Relaxed structures: CdZnO2

A uniaxial stress strained CdZnO2 along [1-100]. Positive strain is tensile. Indices refer to the conventional cell of the ordered crystal (P3m1). The atoms and the rest of the lattice relaxed, so that the only stress is the imposed one.

CdZnO2 (P3m1), relaxed in PBEsol+D3 (SIESTA):
{"group": "P3m1", "cell": {"a": 3.381, "c": 16.747}, "sites": [["Cd", "1a", 0, 0, 0.8185], ["Cd", "1b", "1/3", "2/3", 0.0026], ["Cd", "1b", "1/3", "2/3", 0.3361], ["O", "1a", 0, 0, 0.0564], ["O", "1a", 0, 0, 0.3899], ["O", "1a", 0, 0, 0.6874], ["O", "1b", "1/3", "2/3", 0.2052], ["O", "1b", "1/3", "2/3", 0.538], ["O", "1b", "1/3", "2/3", 0.873], ["Zn", "1a", 0, 0, 0.1721], ["Zn", "1a", 0, 0, 0.5057], ["Zn", "1b", "1/3", "2/3", 0.6544]]}

CdZnO2 (P3m1), -1% uniaxial strain along [1-100], relaxed in r2SCAN (VASP):
{"group": "Cm", "cell": {"a": 5.82, "b": 3.412, "c": 16.951, "beta": 90.0}, "sites": [["Cd", "2a", 0.334, 0, 0.0023], ["Cd", "2a", 0.3348, 0, 0.3357], ["Cd", "2a", 0.4987, 0.5, 0.818], ["O", "2a", 0.3345, 0, 0.2055], ["O", "2a", 0.335, 0, 0.5386], ["O", "2a", 0.3351, 0, 0.8734], ["O", "2a", 0.4976, 0.5, 0.0571], ["O", "2a", 0.4984, 0.5, 0.3905], ["O", "2a", 0.4991, 0.5, 0.6877], ["Zn", "2a", 0.3345, 0, 0.6539], ["Zn", "2a", 0.4991, 0.5, 0.1716], ["Zn", "2a", 0.4994, 0.5, 0.5051]]}

CdZnO2 (P3m1), -1% uniaxial strain along [1-100], relaxed in PBEsol (VASP):
{"group": "Cm", "cell": {"a": 5.8, "b": 3.399, "c": 16.934, "beta": 90.0}, "sites": [["Cd", "2a", 0.3336, 0, 0.9981], ["Cd", "2a", 0.3346, 0, 0.6648], ["Cd", "2a", 0.4982, 0.5, 0.1818], ["O", "2a", 0.3345, 0, 0.1262], ["O", "2a", 0.3347, 0, 0.7945], ["O", "2a", 0.3356, 0, 0.4613], ["O", "2a", 0.4973, 0.5, 0.9431], ["O", "2a", 0.4982, 0.5, 0.6097], ["O", "2a", 0.4991, 0.5, 0.3117], ["Zn", "2a", 0.0002, 0, 0.4951], ["Zn", "2a", 0.3345, 0, 0.3457], ["Zn", "2a", 0.4995, 0.5, 0.8286]]}

CdZnO2 (P3m1), -1% uniaxial strain along [1-100], relaxed in PBEsol+D3 (SIESTA):
{"group": "Cm", "cell": {"a": 5.797, "b": 3.4, "c": 16.781, "beta": 90.03}, "sites": [["Cd", "2a", 0.3336, 0, 0.9976], ["Cd", "2a", 0.3347, 0, 0.6641], ["Cd", "2a", 0.4983, 0.5, 0.1817], ["O", "2a", 0.3345, 0, 0.7947], ["O", "2a", 0.3348, 0, 0.1268], ["O", "2a", 0.3359, 0, 0.4619], ["O", "2a", 0.4968, 0.5, 0.9434], ["O", "2a", 0.4979, 0.5, 0.6099], ["O", "2a", 0.4992, 0.5, 0.3125], ["Zn", "2a", 0.0003, 0, 0.4944], ["Zn", "2a", 0.3349, 0, 0.3457], ["Zn", "2a", 0.4991, 0.5, 0.828]]}

CdZnO2 (P3m1), -0.5% uniaxial strain along [1-100], relaxed in r2SCAN (VASP):
{"group": "Cm", "cell": {"a": 5.849, "b": 3.403, "c": 16.932, "beta": 90.01}, "sites": [["Cd", "2a", 0.3335, 0, 0.0024], ["Cd", "2a", 0.3342, 0, 0.3358], ["Cd", "2a", 0.4996, 0.5, 0.8181], ["O", "2a", 0.334, 0, 0.2054], ["O", "2a", 0.3341, 0, 0.5385], ["O", "2a", 0.3344, 0, 0.8733], ["O", "2a", 0.4987, 0.5, 0.057], ["O", "2a", 0.4993, 0.5, 0.3905], ["O", "2a", 0.4993, 0.5, 0.6876], ["Zn", "2a", 0.3336, 0, 0.6539], ["Zn", "2a", 0.4996, 0.5, 0.5052], ["Zn", "2a", 0.4997, 0.5, 0.1717]]}

CdZnO2 (P3m1), -0.5% uniaxial strain along [1-100], relaxed in PBEsol (VASP):
{"group": "Cm", "cell": {"a": 5.829, "b": 3.39, "c": 16.912, "beta": 90.0}, "sites": [["Cd", "2a", 0.3335, 0, 0.9979], ["Cd", "2a", 0.3339, 0, 0.6647], ["Cd", "2a", 0.4991, 0.5, 0.1817], ["O", "2a", 0.3339, 0, 0.1263], ["O", "2a", 0.334, 0, 0.7946], ["O", "2a", 0.3344, 0, 0.4614], ["O", "2a", 0.4987, 0.5, 0.9432], ["O", "2a", 0.4991, 0.5, 0.6098], ["O", "2a", 0.4995, 0.5, 0.3118], ["Zn", "2a", 0.0001, 0, 0.4951], ["Zn", "2a", 0.3338, 0, 0.3456], ["Zn", "2a", 0.4998, 0.5, 0.8285]]}

CdZnO2 (P3m1), -0.5% uniaxial strain along [1-100], relaxed in PBEsol+D3 (SIESTA):
{"group": "Cm", "cell": {"a": 5.826, "b": 3.39, "c": 16.766, "beta": 90.01}, "sites": [["Cd", "2a", 0.3335, 0, 0.9975], ["Cd", "2a", 0.3341, 0, 0.664], ["Cd", "2a", 0.4991, 0.5, 0.1816], ["O", "2a", 0.3337, 0, 0.7948], ["O", "2a", 0.334, 0, 0.1269], ["O", "2a", 0.3346, 0, 0.4619], ["O", "2a", 0.4985, 0.5, 0.9435], ["O", "2a", 0.4991, 0.5, 0.61], ["O", "2a", 0.4998, 0.5, 0.3125], ["Zn", "2a", 0.0001, 0, 0.4944], ["Zn", "2a", 0.3342, 0, 0.3456], ["Zn", "2a", 0.4993, 0.5, 0.8279]]}

CdZnO2 (P3m1), +0.5% uniaxial strain along [1-100], relaxed in r2SCAN (VASP):
{"group": "Cm", "cell": {"a": 5.908, "b": 3.386, "c": 16.892, "beta": 90.01}, "sites": [["Cd", "2a", 0.1669, 0.5, 0.0027], ["Cd", "2a", 0.1671, 0.5, 0.336], ["Cd", "2a", 0.4996, 0.5, 0.8184], ["O", "2a", 0.0002, 0, 0.6875], ["O", "2a", 0.1667, 0.5, 0.2052], ["O", "2a", 0.1674, 0.5, 0.5383], ["O", "2a", 0.1677, 0.5, 0.8731], ["O", "2a", 0.4988, 0.5, 0.0568], ["O", "2a", 0.499, 0.5, 0.3902], ["Zn", "2a", 0.1679, 0.5, 0.6541], ["Zn", "2a", 0.499, 0.5, 0.1718], ["Zn", "2a", 0.4996, 0.5, 0.5053]]}

CdZnO2 (P3m1), +0.5% uniaxial strain along [1-100], relaxed in PBEsol (VASP):
{"group": "Cm", "cell": {"a": 5.888, "b": 3.375, "c": 16.867, "beta": 90.0}, "sites": [["Cd", "2a", 0.1668, 0.5, 0.0023], ["Cd", "2a", 0.1672, 0.5, 0.3356], ["Cd", "2a", 0.4993, 0.5, 0.8186], ["O", "2a", 0.1673, 0.5, 0.2052], ["O", "2a", 0.1674, 0.5, 0.8735], ["O", "2a", 0.1677, 0.5, 0.5383], ["O", "2a", 0.4988, 0.5, 0.0566], ["O", "2a", 0.4991, 0.5, 0.39], ["O", "2a", 0.4995, 0.5, 0.688], ["Zn", "2a", 0.0001, 0, 0.5051], ["Zn", "2a", 0.1672, 0.5, 0.6545], ["Zn", "2a", 0.4997, 0.5, 0.1717]]}

CdZnO2 (P3m1), +0.5% uniaxial strain along [1-100], relaxed in PBEsol+D3 (SIESTA):
{"group": "Cm", "cell": {"a": 5.884, "b": 3.372, "c": 16.727, "beta": 90.01}, "sites": [["Cd", "2a", 0.1667, 0.5, 0.0028], ["Cd", "2a", 0.1675, 0.5, 0.3362], ["Cd", "2a", 0.4992, 0.5, 0.8186], ["O", "2a", 0.1669, 0.5, 0.2051], ["O", "2a", 0.1674, 0.5, 0.8729], ["O", "2a", 0.1678, 0.5, 0.5379], ["O", "2a", 0.4985, 0.5, 0.0563], ["O", "2a", 0.4993, 0.5, 0.3898], ["O", "2a", 0.4999, 0.5, 0.6873], ["Zn", "2a", 0, 0, 0.5058], ["Zn", "2a", 0.1677, 0.5, 0.6545], ["Zn", "2a", 0.4992, 0.5, 0.1722]]}

CdZnO2 (P3m1), +1% uniaxial strain along [1-100], relaxed in r2SCAN (VASP):
{"group": "Cm", "cell": {"a": 5.937, "b": 3.378, "c": 16.869, "beta": 90.01}, "sites": [["Cd", "2a", 0.1673, 0.5, 0.0028], ["Cd", "2a", 0.1677, 0.5, 0.3362], ["Cd", "2a", 0.499, 0.5, 0.8185], ["O", "2a", 0.1674, 0.5, 0.2051], ["O", "2a", 0.1678, 0.5, 0.5381], ["O", "2a", 0.1686, 0.5, 0.8731], ["O", "2a", 0.4978, 0.5, 0.0567], ["O", "2a", 0.4982, 0.5, 0.3901], ["O", "2a", 0.4999, 0.5, 0.6873], ["Zn", "2a", 0.1686, 0.5, 0.6541], ["Zn", "2a", 0.4988, 0.5, 0.172], ["Zn", "2a", 0.4989, 0.5, 0.5053]]}

CdZnO2 (P3m1), +1% uniaxial strain along [1-100], relaxed in PBEsol (VASP):
{"group": "Cm", "cell": {"a": 5.917, "b": 3.367, "c": 16.843, "beta": 90.0}, "sites": [["Cd", "2a", 0.167, 0.5, 0.9975], ["Cd", "2a", 0.1677, 0.5, 0.6642], ["Cd", "2a", 0.4987, 0.5, 0.1813], ["O", "2a", 0.1679, 0.5, 0.7949], ["O", "2a", 0.1681, 0.5, 0.1266], ["O", "2a", 0.1687, 0.5, 0.4618], ["O", "2a", 0.4976, 0.5, 0.9435], ["O", "2a", 0.4982, 0.5, 0.6101], ["O", "2a", 0.499, 0.5, 0.3121], ["Zn", "2a", 0.0001, 0, 0.4948], ["Zn", "2a", 0.1676, 0.5, 0.3454], ["Zn", "2a", 0.4995, 0.5, 0.8283]]}

CdZnO2 (P3m1), +1% uniaxial strain along [1-100], relaxed in PBEsol+D3 (SIESTA):
{"group": "Cm", "cell": {"a": 5.914, "b": 3.364, "c": 16.703, "beta": 90.0}, "sites": [["Cd", "2a", 0.1671, 0.5, 0.9971], ["Cd", "2a", 0.1682, 0.5, 0.6636], ["Cd", "2a", 0.4984, 0.5, 0.1813], ["O", "2a", 0.1674, 0.5, 0.795], ["O", "2a", 0.168, 0.5, 0.1272], ["O", "2a", 0.1688, 0.5, 0.4622], ["O", "2a", 0.4974, 0.5, 0.9438], ["O", "2a", 0.4985, 0.5, 0.6103], ["O", "2a", 0.4994, 0.5, 0.3129], ["Zn", "2a", 0, 0, 0.4941], ["Zn", "2a", 0.1681, 0.5, 0.3454], ["Zn", "2a", 0.4988, 0.5, 0.8277]]}

CdZnO2 (P3m1), +1% uniaxial strain along [1-100], other dimensions held, relaxed in r2SCAN (VASP):
{"group": "Cm", "cell": {"a": 5.937, "b": 3.394, "c": 16.914, "beta": 90.0}, "sites": [["Cd", "2a", 0.167, 0.5, 0.9971], ["Cd", "2a", 0.1676, 0.5, 0.6637], ["Cd", "2a", 0.4993, 0.5, 0.1814], ["O", "2a", 0, 0, 0.3126], ["O", "2a", 0.167, 0.5, 0.7948], ["O", "2a", 0.1676, 0.5, 0.4619], ["O", "2a", 0.1679, 0.5, 0.1269], ["O", "2a", 0.4983, 0.5, 0.9434], ["O", "2a", 0.4989, 0.5, 0.6099], ["Zn", "2a", 0.168, 0.5, 0.346], ["Zn", "2a", 0.4991, 0.5, 0.8282], ["Zn", "2a", 0.4994, 0.5, 0.4948]]}

CdZnO2 (P3m1), +1% uniaxial strain along [1-100], other dimensions held, relaxed in PBEsol (VASP):
{"group": "Cm", "cell": {"a": 5.917, "b": 3.382, "c": 16.891, "beta": 90.0}, "sites": [["Cd", "2a", 0.167, 0.5, 0.9975], ["Cd", "2a", 0.1672, 0.5, 0.6642], ["Cd", "2a", 0.499, 0.5, 0.1812], ["O", "2a", 0.1675, 0.5, 0.7949], ["O", "2a", 0.1676, 0.5, 0.1266], ["O", "2a", 0.168, 0.5, 0.4617], ["O", "2a", 0.4985, 0.5, 0.9436], ["O", "2a", 0.4986, 0.5, 0.6102], ["O", "2a", 0.4994, 0.5, 0.312], ["Zn", "2a", 0.0001, 0, 0.4949], ["Zn", "2a", 0.1674, 0.5, 0.3455], ["Zn", "2a", 0.4996, 0.5, 0.8284]]}

CdZnO2 (P3m1), +1% uniaxial strain along [1-100], other dimensions held, relaxed in PBEsol+D3 (SIESTA):
{"group": "Cm", "cell": {"a": 5.914, "b": 3.38, "c": 16.747, "beta": 90.0}, "sites": [["Cd", "2a", 0.1667, 0.5, 0.9971], ["Cd", "2a", 0.1677, 0.5, 0.6636], ["Cd", "2a", 0.4987, 0.5, 0.1812], ["O", "2a", 0.1671, 0.5, 0.795], ["O", "2a", 0.1673, 0.5, 0.1272], ["O", "2a", 0.1682, 0.5, 0.4622], ["O", "2a", 0.4981, 0.5, 0.9439], ["O", "2a", 0.499, 0.5, 0.6104], ["O", "2a", 0.4998, 0.5, 0.3127], ["Zn", "2a", 0.0002, 0, 0.4942], ["Zn", "2a", 0.1678, 0.5, 0.3455], ["Zn", "2a", 0.4993, 0.5, 0.8278]]}
